Crystal record: PbCu3S2Se2 (Fmm2)

PbCu3S2Se2 was built from SnCu3S2Se2 (Fmm2) by replacing Sn by Pb.

How was it computed?
Our DFT code relaxed the cell in r2SCAN, with our DFT code's soft PAW datasets, plane waves to 500 eV, Gaussian smearing of 0.1 eV. A copy was also relaxed with the hybrid HSE06 (our DFT code) and PBEsol (our DFT code).

Computing times, on virtual CPUs of a shared AMD EPYC server
Method | k-points | One run
r2SCAN (our DFT code) | 7×7×7 | 1.8 min on 1 CPU
PBEsol (our DFT code) | 7×7×7 | 77 s on 1 CPU
r2SCAN+SOC (our DFT code) | 7×7×7 | 2.1 min on 2 CPUs
HSE06 (our DFT code) | 6×6×6 | 81 s on 6 CPUs
HISS+SOC (our DFT code) | 6×6×6 | 5.4 min on 16 CPUs
One run is the wall time to compute the 8-atom cell from scratch, at fixed geometry with those k-points, plus any analysis of its bands, orbitals and charges, which differs between methods.

The formation energy's elemental references include the S8 molecule. HSE06 tends to make a metal's bands too wide and its moments too large, so a GGA is often nearer to measurement. The density of states is a broadened average over interpolated bands, and can be 20% or more from the value at the Fermi level itself.

Where are the atoms?
The crystal is orthorhombic (Fmm2). Its primitive cell in POSCAR format:
PbCu3S2Se2
1.0
0 3.9311 5.566
3.9196 0 5.566
3.9196 3.9311 0
S Cu Se Pb
2 3 2 1
Direct
0.1012 0.6469 0.8988
0.6469 0.1012 0.3531
0.9984 0.9984 0.0016
0.2715 0.2715 0.2285
0.7715 0.7715 0.7285
0.3693 0.9275 0.0725
0.9275 0.3693 0.6307
0.5088 0.5088 0.4912

What does the calculation predict?
Property | r2SCAN | HSE06 | PBEsol
Formation energy (eV/atom) | −0.319 | −0.260 | −0.230
Volume per atom (Å³) | 21.44 | 21.58 | 20.93
Bulk modulus (GPa) | 69 | n/a | 72
Density of states at E_F (states/eV per atom) | 0.53 | 0.43 | 0.53
Shear modulus (GPa) | 22 | n/a | 21

It has no band gap in r2SCAN, and the states at the Fermi level are mainly Cu d, Se p and S p. It has none in HSE06 or HISS+SOC either. VdW-DF2 in the program VASP disagrees on the volume per atom, giving 24.44 Å³. Local-orbital vdW-DF in the program SIESTA disagrees on the volume per atom, giving 24.38 Å³.

What is known of its stability?
At 0 K, PBEsol finds no imaginary vibration at the zone centre.